Relaxed structures: SnO2

In SnO2, one Sn atom in 16 was replaced by Be, Ca or Rh. All runs used one cell of 48 atoms, in which the atoms and the lattice relaxed.

Be substituting for Sn in SnO2 (Pa-3), 1 in 16, spin-polarized, relaxed in r2SCAN:
48
Lattice="-5.0715 -5.1138 -5.0974 5.0517 -5.1114 -5.0798 -5.0539 -5.1325 5.0984" pbc="T T T"
Sn -2.548 -10.239 -7.598
O -0.817 -9.417 -6.833
O -1.779 -6.851 -6.796
O -3.345 -9.442 -5.867
O -4.241 -6.896 -5.929
O 0.776 -6.892 -5.926
Sn -0.022 -5.151 -5.124
Sn -2.547 -7.706 -5.037
O -1.711 -11.097 -4.265
O -0.807 -8.527 -4.291
O -1.715 -5.976 -4.269
O 3.291 -5.897 -4.301
O -4.245 -11.078 -3.36
O -4.269 -6.041 -3.37
O 0.813 -5.931 -3.385
O -3.313 -8.561 -3.302
O -3.316 -3.362 -3.329
O 1.752 -3.384 -3.339
Sn -5.089 -12.824 -2.591
Sn -0.024 -7.647 -2.588
Sn -2.609 -5.153 -2.581
Sn -0.028 -2.614 -2.578
Sn -2.476 -10.275 -2.508
Sn -5.038 -7.687 -2.538
O -5.89 -9.426 -1.745
O -0.781 -9.356 -1.71
O -6.773 -6.866 -1.741
O -1.729 -6.843 -1.715
O -0.836 -4.331 -1.742
O -1.718 -1.774 -1.743
O -8.522 -9.405 -0.78
O 0.825 -6.838 -0.849
O -3.342 -4.35 -0.799
O -3.281 -9.517 -0.736
O -4.25 -6.931 -0.747
Be 0.03 -9.45 -0.354
Sn -7.611 -7.71 -0.002
Sn -2.488 -7.707 0.016
Sn -5.058 -5.161 -0.007
Sn -0.017 -5.144 0.007
Sn -2.535 -2.6 -0.039
O -0.731 -8.512 0.72
O -0.739 -3.305 0.743
O -5.876 -8.552 0.79
O -1.724 -5.938 0.869
O -3.32 -3.387 1.723
O -4.275 -5.973 1.78
Sn -2.59 -5.123 2.608

Be substituting for Sn in SnO2 (Pa-3), 1 in 16, spin-polarized, relaxed in PBEsol:
48
Lattice="-5.0917 -5.1097 -5.0864 5.0679 -5.0989 -5.0734 -5.0788 -5.1498 5.1135" pbc="T T T"
Sn -2.54 -10.244 -7.626
O -0.782 -9.438 -6.85
O -1.738 -6.851 -6.793
O -3.356 -9.45 -5.885
O 0.781 -6.868 -5.914
O -4.228 -6.834 -5.916
Sn -2.585 -7.692 -5.064
Sn 2.526 -7.657 -5.069
Sn -0.032 -5.135 -5.104
O -1.734 -11.073 -4.253
O -0.835 -8.507 -4.291
O -1.757 -5.954 -4.254
O 3.341 -5.917 -4.268
O -4.32 -6 -3.357
O 0.796 -5.936 -3.371
O -4.263 -11.066 -3.336
O -3.346 -8.531 -3.306
O -3.321 -3.359 -3.319
O 1.765 -3.378 -3.341
Sn -5.105 -12.821 -2.572
Sn -0.034 -7.662 -2.567
Sn -2.499 -10.269 -2.491
Sn -5.092 -7.711 -2.528
Sn -2.594 -5.131 -2.54
Sn 0.008 -2.592 -2.509
O -5.951 -9.434 -1.696
O -0.795 -9.377 -1.693
O -6.806 -6.88 -1.711
O -1.739 -6.846 -1.701
O -0.824 -4.333 -1.728
O -1.738 -1.776 -1.746
O -3.34 -9.482 -0.754
O -4.264 -6.909 -0.774
O 0.817 -6.86 -0.823
O -3.343 -4.333 -0.772
O -8.573 -9.416 -0.746
Be 0.012 -9.517 -0.323
Sn -7.628 -7.725 0.022
Sn -2.507 -7.717 0.033
Sn -5.08 -5.153 0.006
Sn -0.016 -5.155 0.015
O -0.742 -8.545 0.737
O -5.882 -8.539 0.838
O -0.78 -3.365 0.785
O -1.727 -5.968 0.89
O -3.355 -3.412 1.745
O -4.292 -5.991 1.761
Sn -2.622 -5.16 2.636

Ca substituting for Sn in SnO2 (Pa-3), 1 in 16, spin-polarized, relaxed in r2SCAN:
{"group": "R-3", "cell": {"a": 14.567, "c": 8.821}, "sites": [["Ca", "3a", 0, 0, 0], ["O", "6c", 0, 0, 0.3332], ["O", "18f", 0.0013, 0.4989, 0.3369], ["O", "18f", 0.0149, 0.6327, 0.889], ["O", "18f", 0.0241, 0.1481, 0.8801], ["O", "18f", 0.0299, 0.2186, 0.217], ["O", "18f", 0.0551, 0.8595, 0.4446], ["Sn", "9e", 0, 0.5, 0], ["Sn", "18f", 0.0015, 0.2534, 0.9969], ["Sn", "18f", 0.0833, 0.9165, 0.666]]}

Ca substituting for Sn in SnO2 (Pa-3), 1 in 16, spin-polarized, relaxed in PBEsol:
{"group": "R-3", "cell": {"a": 14.599, "c": 8.833}, "sites": [["Ca", "3a", 0, 0, 0], ["O", "6c", 0, 0, 0.3334], ["O", "18f", 0.0011, 0.4987, 0.3364], ["O", "18f", 0.0149, 0.6329, 0.889], ["O", "18f", 0.0242, 0.1473, 0.8805], ["O", "18f", 0.0298, 0.219, 0.2173], ["O", "18f", 0.0551, 0.8596, 0.4447], ["Sn", "9e", 0, 0.5, 0], ["Sn", "18f", 0.0018, 0.253, 0.9965], ["Sn", "18f", 0.0833, 0.1668, 0.6664]]}

Rh substituting for Sn in SnO2 (Pa-3), 1 in 16, spin-polarized, relaxed in r2SCAN:
{"group": "R-3", "cell": {"a": 14.36, "c": 8.85}, "sites": [["O", "6c", 0, 0, 0.3457], ["O", "18f", 0.0003, 0.4991, 0.6591], ["O", "18f", 0.0229, 0.1329, 0.8899], ["O", "18f", 0.0268, 0.6384, 0.8861], ["O", "18f", 0.0302, 0.2196, 0.2211], ["O", "18f", 0.0532, 0.8556, 0.4483], ["Rh", "3a", 0, 0, 0], ["Sn", "9e", 0, 0.5, 0], ["Sn", "18f", 0.0012, 0.7522, 0.998], ["Sn", "18f", 0.082, 0.1657, 0.6676]]}

Rh substituting for Sn in SnO2 (Pa-3), 1 in 16, spin-polarized, relaxed in PBEsol:
{"group": "R-3", "cell": {"a": 14.381, "c": 8.873}, "sites": [["O", "6c", 0, 0, 0.3465], ["O", "18f", 0.0004, 0.4989, 0.6593], ["O", "18f", 0.0233, 0.132, 0.8909], ["O", "18f", 0.0275, 0.7224, 0.2197], ["O", "18f", 0.0301, 0.2195, 0.2215], ["O", "18f", 0.0532, 0.8552, 0.449], ["Rh", "3a", 0, 0, 0], ["Sn", "9e", 0, 0.5, 0], ["Sn", "18f", 0.0015, 0.7528, 0.9977], ["Sn", "18f", 0.0815, 0.1657, 0.6679]]}
